Relaxed structures: Ba2Sr2InGa3Al4

Shear strain was applied to Ba2Sr2InGa3Al4 between [110] and [001]. The strain is the decrease of the right angle between them, in hundredths of a radian. Indices refer to the conventional cell of the ordered crystal (I4mm). On the tetragonal axes of the simpler crystal in which In and Ga aren't told apart, [001] is of the type <001> and [110] is of the type <100>. Only the atoms relaxed in the strained cells.

Ba2Sr2InGa3Al4 (I4mm), relaxed in r2SCAN+D4:
{"group": "I4mm", "cell": {"a": 6.363, "c": 16.044}, "sites": [["Al", "8c", 0.2399, 0.2399, 0.8371], ["Ba", "2a", 0, 0, 0.0026], ["Ba", "2a", 0, 0, 0.4983], ["Ga", "2a", 0, 0, 0.7345], ["Ga", "4b", 0, 0.5, 0.4338], ["In", "2a", 0, 0, 0.2342], ["Sr", "4b", 0, 0.5, 0.1786]]}

Ba2Sr2InGa3Al4 (I4mm), +1.5% shear strain between [110] and [001], relaxed in r2SCAN:
{"group": "Cm", "cell": {"a": 9.028, "b": 9.027, "c": 9.193, "beta": 118.54}, "sites": [["Al", "2a", 0.403, 0, 0.3259], ["Al", "2a", 0.4235, 0.5, 0.3259], ["Al", "4b", 0.1627, 0.2398, 0.3259], ["Ba", "2a", 0.0003, 0, 0.9957], ["Ba", "2a", 0.0048, 0.5, 0.0049], ["Ga", "2a", 0.2634, 0, 0.5299], ["Ga", "4b", 0.3181, 0.25, 0.1339], ["In", "2a", 0.264, 0.5, 0.5308], ["Sr", "4b", 0.0682, 0.25, 0.6407]]}

Ba2Sr2InGa3Al4 (I4mm), +1.5% shear strain between [110] and [001], relaxed in PBEsol:
{"group": "Cm", "cell": {"a": 8.962, "b": 8.961, "c": 9.028, "beta": 118.89}, "sites": [["Al", "2a", 0.403, 0, 0.3253], ["Al", "2a", 0.4227, 0.5, 0.3253], ["Al", "4b", 0.1624, 0.2402, 0.3253], ["Ba", "2a", 0.0004, 0, 0.9957], ["Ba", "2a", 0.0049, 0.5, 0.0048], ["Ga", "2a", 0.2652, 0, 0.5339], ["Ga", "4b", 0.3153, 0.25, 0.1278], ["In", "2a", 0.2651, 0.5, 0.5335], ["Sr", "4b", 0.0702, 0.25, 0.6447]]}

Ba2Sr2InGa3Al4 (I4mm), +1.5% shear strain between [110] and [001], relaxed in HSE06:
{"group": "Cm", "cell": {"a": 9.059, "b": 9.059, "c": 9.191, "beta": 118.66}, "sites": [["Al", "2a", 0.4035, 0, 0.3256], ["Al", "2a", 0.423, 0.5, 0.3257], ["Al", "4b", 0.1623, 0.2403, 0.3256], ["Ba", "2a", 0.0012, 0, 0.9978], ["Ba", "2a", 0.0059, 0.5, 0.0073], ["Ga", "2a", 0.264, 0, 0.5306], ["Ga", "4b", 0.3166, 0.25, 0.1314], ["In", "2a", 0.2642, 0.5, 0.5306], ["Sr", "4b", 0.0687, 0.25, 0.6412]]}

Ba2Sr2InGa3Al4 (I4mm), +3% shear strain between [110] and [001], relaxed in r2SCAN:
{"group": "Cm", "cell": {"a": 9.028, "b": 9.027, "c": 9.135, "beta": 117.88}, "sites": [["Al", "2a", 0.4032, 0, 0.3259], ["Al", "2a", 0.4238, 0.5, 0.326], ["Al", "4b", 0.1624, 0.2398, 0.3259], ["Ba", "2a", 0.0028, 0, 0.9957], ["Ba", "2a", 0.0072, 0.5, 0.0048], ["Ga", "2a", 0.2619, 0, 0.53], ["Ga", "4b", 0.3193, 0.25, 0.1339], ["In", "2a", 0.2626, 0.5, 0.5309], ["Sr", "4b", 0.0661, 0.2499, 0.6406]]}

Ba2Sr2InGa3Al4 (I4mm), +3% shear strain between [110] and [001], relaxed in PBEsol:
{"group": "Cm", "cell": {"a": 8.962, "b": 8.961, "c": 8.97, "beta": 118.24}, "sites": [["Al", "2a", 0.4032, 0, 0.3253], ["Al", "2a", 0.4229, 0.5, 0.3253], ["Al", "4b", 0.1621, 0.2402, 0.3253], ["Ba", "2a", 0.003, 0, 0.9956], ["Ba", "2a", 0.0074, 0.5, 0.0048], ["Ga", "2a", 0.2636, 0, 0.5341], ["Ga", "4b", 0.3167, 0.25, 0.1277], ["In", "2a", 0.2635, 0.5, 0.5336], ["Sr", "4b", 0.0679, 0.2499, 0.6447]]}

Ba2Sr2InGa3Al4 (I4mm), +3% shear strain between [110] and [001], relaxed in HSE06:
{"group": "Cm", "cell": {"a": 9.06, "b": 9.059, "c": 9.132, "beta": 118.01}, "sites": [["Al", "2a", 0.4038, 0, 0.3255], ["Al", "2a", 0.4235, 0.5, 0.3257], ["Al", "4b", 0.1619, 0.2402, 0.3256], ["Ba", "2a", 0.0035, 0, 0.9977], ["Ba", "2a", 0.0082, 0.5, 0.0073], ["Ga", "2a", 0.2628, 0, 0.5307], ["Ga", "4b", 0.3175, 0.25, 0.1313], ["In", "2a", 0.263, 0.5, 0.5307], ["Sr", "4b", 0.0667, 0.2499, 0.6412]]}

Ba2Sr2InGa3Al4 (I4mm), +4.5% shear strain between [110] and [001], relaxed in r2SCAN:
{"group": "Cm", "cell": {"a": 9.03, "b": 9.027, "c": 9.076, "beta": 117.22}, "sites": [["Al", "2a", 0.4035, 0, 0.3258], ["Al", "2a", 0.4241, 0.5, 0.326], ["Al", "4b", 0.1621, 0.2397, 0.3259], ["Ba", "2a", 0.0052, 0, 0.9955], ["Ba", "2a", 0.0097, 0.5, 0.0048], ["Ga", "2a", 0.2604, 0, 0.5302], ["Ga", "4b", 0.3205, 0.25, 0.1338], ["In", "2a", 0.2611, 0.5, 0.5311], ["Sr", "4b", 0.0639, 0.2499, 0.6405]]}

Ba2Sr2InGa3Al4 (I4mm), +4.5% shear strain between [110] and [001], relaxed in PBEsol:
{"group": "Cm", "cell": {"a": 8.964, "b": 8.961, "c": 8.912, "beta": 117.58}, "sites": [["Al", "2a", 0.4034, 0, 0.3253], ["Al", "2a", 0.4232, 0.5, 0.3253], ["Al", "4b", 0.1619, 0.2401, 0.3253], ["Ba", "2a", 0.0056, 0, 0.9955], ["Ba", "2a", 0.0099, 0.5, 0.0047], ["Ga", "2a", 0.2619, 0, 0.5343], ["Ga", "4b", 0.3181, 0.25, 0.1277], ["In", "2a", 0.2619, 0.5, 0.5337], ["Sr", "4b", 0.0656, 0.2498, 0.6446]]}

Ba2Sr2InGa3Al4 (I4mm), +4.5% shear strain between [110] and [001], relaxed in r2SCAN+D4:
{"group": "Cm", "cell": {"a": 9.001, "b": 8.999, "c": 9.021, "beta": 117.32}, "sites": [["Al", "2a", 0.4036, 0, 0.3257], ["Al", "2a", 0.4238, 0.5, 0.3259], ["Al", "4b", 0.1621, 0.2399, 0.3258], ["Ba", "2a", 0.0049, 0, 0.9946], ["Ba", "2a", 0.0089, 0.5, 0.0031], ["Ga", "2a", 0.2608, 0, 0.5312], ["Ga", "4b", 0.3199, 0.25, 0.1323], ["In", "2a", 0.2614, 0.5, 0.532], ["Sr", "4b", 0.0649, 0.2498, 0.6426]]}

Ba2Sr2InGa3Al4 (I4mm), +4.5% shear strain between [110] and [001], relaxed in HSE06:
{"group": "Cm", "cell": {"a": 9.061, "b": 9.059, "c": 9.073, "beta": 117.35}, "sites": [["Al", "2a", 0.4041, 0, 0.3255], ["Al", "2a", 0.4239, 0.5, 0.3258], ["Al", "4b", 0.1615, 0.2402, 0.3257], ["Ba", "2a", 0.0059, 0, 0.9976], ["Ba", "2a", 0.0106, 0.5, 0.0073], ["Ga", "2a", 0.2615, 0, 0.5309], ["Ga", "4b", 0.3186, 0.25, 0.1312], ["In", "2a", 0.2617, 0.5, 0.5308], ["Sr", "4b", 0.0646, 0.2499, 0.6411]]}
